Crystal record: ScRuGa (Imma)

The starting structure is a calculated one from the Alexandria database (agm005591873).

How was it computed?
Structure relaxed by r2SCAN in our DFT code. Relaxed separately: the hybrid HSE06 (our DFT code), PBEsol (our DFT code) and the machine-learned potential SevenNet-l3i5.

Computing times, on virtual CPUs of a shared AMD EPYC server
Method | k-points | One run
r2SCAN (our DFT code) | 10×10×10 | 72 s on 1 CPU
r2SCAN (VASP) | 10×10×10 | not given
PBEsol (our DFT code) | 10×10×10 | 52 s on 1 CPU
MS-PBEl (VASP) | 10×10×10 | not given
r2SCAN+rVV10 (our DFT code) | 10×10×10 | 52 s on 1 CPU
HSE06 (our DFT code) | 10×10×10 | 50 s on 12 CPUs
HISS (our DFT code) | 10×10×10 | 50 s on 12 CPUs
SevenNet-l3i5 | n/a | under 1 s on 1 CPU
PBEsol+DMFT (w2dynamics) | 8×8×8 | not given
One run is the wall time to compute the 6-atom cell from scratch, at fixed geometry with those k-points, plus any analysis of its bands, orbitals and charges, which differs between methods. DMFT's k-points and times are for primitive cells, which can have fewer atoms, and one run covers its bands and all the iterations of its loop.

HSE06 tends to make a metal's bands too wide and its moments too large, so a GGA is often nearer to measurement. The density of states is a broadened average over interpolated bands, and can be 20% or more from the value at the Fermi level itself.

Where are the atoms?
The crystal is orthorhombic (Imma). Its primitive cell in extended XYZ format, in Å:
6
Lattice="-2.6038 2.7431 3.4342 2.6038 -2.7431 3.4342 2.6038 2.7431 -3.4342" pbc="T T T"
Sc 0 1.372 4.394
Sc 2.604 1.372 -0.959
Ga 1.302 1.372 1.717
Ga -1.302 1.372 1.717
Ru 0 0 0
Ru 0 2.743 0

What does the calculation predict?
Property | r2SCAN | HSE06 | PBEsol | SevenNet-l3i5
Formation energy (eV/atom) | −0.639 | −0.684 | −0.596 | −0.613
Volume per atom (Å³) | 16.35 | 16.36 | 16.06 | 16.83
Bulk modulus (GPa) | n/a | n/a | 151 | 130
Density of states within 0.4 eV of E_F (states/eV per atom) | 0.70 | 0.48 | 0.74 | n/a
Shear modulus (GPa) | n/a | n/a | 62 | 40
Debye temperature from elasticity (K) | n/a | n/a | 382 | 311

It has no band gap in r2SCAN, and the states at the Fermi level are mainly Ru d and Sc d. It has none in HSE06 or HISS either. Dynamical mean-field theory (PBEsol+DMFT in w2dynamics; U = 4.7 eV and J = 0.62 eV on Ru d) describes the paramagnet at 600 K. Such results depend on U and J. The paramagnet is a Fermi liquid. It has a mass enhancement of 1.1 and no large unscreened d moment.

What has been measured?
A sample of this composition has been made, with a cell that fits P63/mmc (Heletta et al., 2019).

What is known of its stability?
At 0 K, PBEsol finds no imaginary vibration at the zone centre.